Relaxed structures: Mn4CrO8

One point defect at a time was put into Mn4CrO8: Mn vacancy (site 1 of 3); Cr-on-Mn antisite (site 1 of 3); Mn interstitial. The perfect cell has 26 atoms. Its lattice was held, and the atoms relaxed.

Mn4CrO8 (C2/m), spin-polarized, not the ground state, relaxed in r2SCAN:
{"group": "C2/m", "cell": {"a": 10.261, "b": 5.733, "c": 6.038, "beta": 123.84}, "sites": [["Cr", "2b", 0, 0.5, 0], ["Mn", "2a", 0, 0, 0], ["Mn", "2d", 0, 0.5, 0.5], ["Mn", "4e", 0.25, 0.25, 0], ["O", "4i", 0.2332, 0.5, 0.1905], ["O", "4i", 0.2431, 0.5, 0.7836], ["O", "8j", 0.0261, 0.2522, 0.8013]]}

Mn4CrO8 (C2/m), spin-polarized, not the ground state, relaxed in PBEsol:
{"group": "C2/m", "cell": {"a": 10.043, "b": 5.703, "c": 5.863, "beta": 125.37}, "sites": [["Cr", "2b", 0, 0.5, 0], ["Mn", "2a", 0, 0, 0], ["Mn", "2d", 0, 0.5, 0.5], ["Mn", "4e", 0.25, 0.25, 0], ["O", "4i", 0.2372, 0.5, 0.1978], ["O", "4i", 0.2456, 0.5, 0.7749], ["O", "8j", 0.0161, 0.2583, 0.7818]]}

Mn4CrO8 (C2/m), spin-polarized, not the ground state, relaxed in r2SCAN+rVV10:
{"group": "C2/m", "cell": {"a": 10.231, "b": 5.725, "c": 5.977, "beta": 124.05}, "sites": [["Cr", "2b", 0, 0.5, 0], ["Mn", "2a", 0, 0, 0], ["Mn", "2d", 0, 0.5, 0.5], ["Mn", "4e", 0.25, 0.25, 0], ["O", "4i", 0.2341, 0.5, 0.1935], ["O", "4i", 0.2438, 0.5, 0.7819], ["O", "8j", 0.0251, 0.2531, 0.7975]]}

A neutral Mn vacancy (site 1 of 3) in Mn4CrO8 (C2/m), 26-atom cell, spin-polarized, not the ground state, relaxed in r2SCAN:
{"group": "C2/m", "cell": {"a": 10.261, "b": 5.733, "c": 10.635, "beta": 109.42}, "sites": [["Cr", "2b", 0, 0.5, 0], ["Cr", "2c", 0, 0, 0.5], ["Mn", "2d", 0, 0.5, 0.5], ["Mn", "4e", 0.25, 0.25, 0], ["Mn", "4f", 0.25, 0.25, 0.5], ["Mn", "4i", 0.2481, 0.5, 0.2395], ["O", "4i", 0.1381, 0.5, 0.9063], ["O", "4i", 0.1383, 0, 0.4062], ["O", "4i", 0.1452, 0.5, 0.3919], ["O", "4i", 0.1509, 0, 0.8841], ["O", "8j", 0.133, 0.2327, 0.6086], ["O", "8j", 0.1404, 0.2817, 0.1167]]}

A neutral Mn vacancy (site 1 of 3) in Mn4CrO8 (C2/m), 26-atom cell, spin-polarized, not the ground state, relaxed in PBEsol:
{"group": "C2/m", "cell": {"a": 10.043, "b": 5.703, "c": 10.1, "beta": 108.8}, "sites": [["Cr", "2b", 0, 0.5, 0], ["Cr", "2c", 0, 0, 0.5], ["Mn", "2d", 0, 0.5, 0.5], ["Mn", "4e", 0.25, 0.25, 0], ["Mn", "4f", 0.25, 0.25, 0.5], ["Mn", "4i", 0.2479, 0.5, 0.243], ["O", "4i", 0.1359, 0.5, 0.901], ["O", "4i", 0.1376, 0, 0.4016], ["O", "4i", 0.1435, 0.5, 0.387], ["O", "4i", 0.1489, 0, 0.8832], ["O", "8j", 0.1309, 0.2316, 0.614], ["O", "8j", 0.1362, 0.281, 0.1186]]}

A neutral Mn vacancy (site 1 of 3) in Mn4CrO8 (C2/m), 26-atom cell, spin-polarized, not the ground state, relaxed in r2SCAN+rVV10:
{"group": "C2/m", "cell": {"a": 10.231, "b": 5.725, "c": 10.517, "beta": 109.65}, "sites": [["Cr", "2b", 0, 0.5, 0], ["Cr", "2c", 0, 0, 0.5], ["Mn", "2d", 0, 0.5, 0.5], ["Mn", "4e", 0.25, 0.25, 0], ["Mn", "4f", 0.25, 0.25, 0.5], ["Mn", "4i", 0.2483, 0.5, 0.2404], ["O", "4i", 0.1376, 0.5, 0.9047], ["O", "4i", 0.1377, 0, 0.4046], ["O", "4i", 0.1448, 0.5, 0.3903], ["O", "4i", 0.15, 0, 0.8829], ["O", "8j", 0.1336, 0.2326, 0.6099], ["O", "8j", 0.1403, 0.2807, 0.1175]]}

A neutral Cr-on-Mn antisite (site 1 of 3) in Mn4CrO8 (C2/m), 26-atom cell, spin-polarized, not the ground state, relaxed in r2SCAN:
{"group": "C2/m", "cell": {"a": 10.261, "b": 5.733, "c": 10.635, "beta": 109.42}, "sites": [["Cr", "2a", 0, 0, 0], ["Cr", "2b", 0, 0.5, 0], ["Cr", "2c", 0, 0, 0.5], ["Mn", "2d", 0, 0.5, 0.5], ["Mn", "4e", 0.25, 0.25, 0], ["Mn", "4f", 0.25, 0.25, 0.5], ["Mn", "4i", 0.2481, 0, 0.75], ["O", "4i", 0.1377, 0, 0.4047], ["O", "4i", 0.1383, 0.5, 0.9051], ["O", "4i", 0.1394, 0, 0.8985], ["O", "4i", 0.1494, 0.5, 0.3925], ["O", "8j", 0.1245, 0.2496, 0.5988], ["O", "8j", 0.1261, 0.2542, 0.0999]]}

A neutral Cr-on-Mn antisite (site 1 of 3) in Mn4CrO8 (C2/m), 26-atom cell, spin-polarized, not the ground state, relaxed in PBEsol:
{"group": "C2/m", "cell": {"a": 10.043, "b": 5.703, "c": 10.1, "beta": 108.8}, "sites": [["Cr", "2a", 0, 0, 0], ["Cr", "2b", 0, 0.5, 0], ["Cr", "2c", 0, 0, 0.5], ["Mn", "2d", 0, 0.5, 0.5], ["Mn", "4e", 0.25, 0.25, 0], ["Mn", "4f", 0.25, 0.25, 0.5], ["Mn", "4i", 0.2493, 0, 0.7476], ["O", "4i", 0.1378, 0.5, 0.9008], ["O", "4i", 0.1384, 0, 0.4013], ["O", "4i", 0.1389, 0, 0.8925], ["O", "4i", 0.1395, 0.5, 0.3894], ["O", "8j", 0.1241, 0.2435, 0.6083], ["O", "8j", 0.1243, 0.2566, 0.107]]}

A neutral Cr-on-Mn antisite (site 1 of 3) in Mn4CrO8 (C2/m), 26-atom cell, spin-polarized, not the ground state, relaxed in r2SCAN+rVV10:
{"group": "C2/m", "cell": {"a": 10.231, "b": 5.725, "c": 10.517, "beta": 109.65}, "sites": [["Cr", "2a", 0, 0, 0], ["Cr", "2b", 0, 0.5, 0], ["Cr", "2c", 0, 0, 0.5], ["Mn", "2d", 0, 0.5, 0.5], ["Mn", "4e", 0.25, 0.25, 0], ["Mn", "4f", 0.25, 0.25, 0.5], ["Mn", "4i", 0.2482, 0, 0.75], ["O", "4i", 0.1371, 0, 0.4032], ["O", "4i", 0.1376, 0.5, 0.9036], ["O", "4i", 0.1386, 0, 0.8974], ["O", "4i", 0.1478, 0.5, 0.3918], ["O", "8j", 0.1254, 0.2488, 0.6005], ["O", "8j", 0.1266, 0.2541, 0.1012]]}

A neutral Mn interstitial in Mn4CrO8 (C2/m), 26-atom cell, spin-polarized, not the ground state, relaxed in r2SCAN:
{"group": "C2/m", "cell": {"a": 10.261, "b": 5.733, "c": 10.635, "beta": 109.42}, "sites": [["Cr", "2a", 0, 0, 0], ["Cr", "2d", 0, 0.5, 0.5], ["Mn", "2c", 0, 0, 0.5], ["Mn", "4e", 0.25, 0.25, 0], ["Mn", "4f", 0.25, 0.25, 0.5], ["Mn", "4i", 0.0642, 0.5, 0.1913], ["Mn", "4i", 0.2462, 0.5, 0.7455], ["O", "4i", 0.1198, 0.5, 0.3871], ["O", "4i", 0.138, 0, 0.9066], ["O", "4i", 0.1424, 0.5, 0.8875], ["O", "4i", 0.1473, 0, 0.3953], ["O", "8j", 0.126, 0.2577, 0.6016], ["O", "8j", 0.1322, 0.2341, 0.1103]]}

A neutral Mn interstitial in Mn4CrO8 (C2/m), 26-atom cell, spin-polarized, not the ground state, relaxed in PBEsol:
{"group": "C2/m", "cell": {"a": 10.043, "b": 5.703, "c": 10.1, "beta": 108.8}, "sites": [["Cr", "2a", 0, 0, 0], ["Cr", "2d", 0, 0.5, 0.5], ["Mn", "2b", 0, 0.5, 0], ["Mn", "4e", 0.25, 0.25, 0], ["Mn", "4f", 0.25, 0.25, 0.5], ["Mn", "4i", 0.0616, 0, 0.691], ["Mn", "4i", 0.2482, 0, 0.2414], ["O", "4i", 0.134, 0, 0.8946], ["O", "4i", 0.1375, 0.5, 0.4022], ["O", "4i", 0.1388, 0.5, 0.8853], ["O", "4i", 0.1434, 0, 0.3793], ["O", "8j", 0.1296, 0.233, 0.1146], ["O", "8j", 0.134, 0.2743, 0.6213]]}

A neutral Mn interstitial in Mn4CrO8 (C2/m), 26-atom cell, spin-polarized, not the ground state, relaxed in r2SCAN+rVV10:
{"group": "C2/m", "cell": {"a": 10.231, "b": 5.725, "c": 10.517, "beta": 109.65}, "sites": [["Cr", "2a", 0, 0, 0], ["Cr", "2d", 0, 0.5, 0.5], ["Mn", "2b", 0, 0.5, 0], ["Mn", "4e", 0.25, 0.25, 0], ["Mn", "4f", 0.25, 0.25, 0.5], ["Mn", "4i", 0.0639, 0, 0.6907], ["Mn", "4i", 0.2466, 0, 0.2455], ["O", "4i", 0.1199, 0, 0.8872], ["O", "4i", 0.1373, 0.5, 0.4046], ["O", "4i", 0.1422, 0, 0.3868], ["O", "4i", 0.1455, 0.5, 0.8941], ["O", "8j", 0.1267, 0.2421, 0.1034], ["O", "8j", 0.1322, 0.2658, 0.6107]]}
